Relaxed structures: Mg2Zn3O5

In Mg2Zn3O5, every Zn atom was replaced by Cd or Sn. Each began in the structure of Mg2Zn3O5, and the atoms and the lattice relaxed within its symmetry.

Mg2Cd3O5 (R3m), relaxed in PBEsol (VASP):
{"group": "R3m", "cell": {"a": 3.412, "c": 42.988}, "sites": [["Cd", "3a", 0, 0, 0.0015], ["Cd", "3a", 0, 0, 0.5962], ["Cd", "3a", 0, 0, 0.7987], ["Mg", "3a", 0, 0, 0.1989], ["Mg", "3a", 0, 0, 0.4014], ["O", "3a", 0, 0, 0.1535], ["O", "3a", 0, 0, 0.356], ["O", "3a", 0, 0, 0.5452], ["O", "3a", 0, 0, 0.7477], ["O", "3a", 0, 0, 0.9509]]}

Mg2Sn3O5 (R3m), held on the lattice of Mg2Zn3O5, relaxed in PBEsol (VASP):
{"group": "R3m", "cell": {"a": 3.232, "c": 39.311}, "sites": [["Mg", "3a", 0, 0, 0.5938], ["Mg", "3a", 0, 0, 0.794], ["O", "3a", 0, 0, 0.0435], ["O", "3a", 0, 0, 0.2612], ["O", "3a", 0, 0, 0.4552], ["O", "3a", 0, 0, 0.6738], ["O", "3a", 0, 0, 0.8411], ["Sn", "3a", 0, 0, 0.2019], ["Sn", "3a", 0, 0, 0.4008], ["Sn", "3a", 0, 0, 0.9847]]}
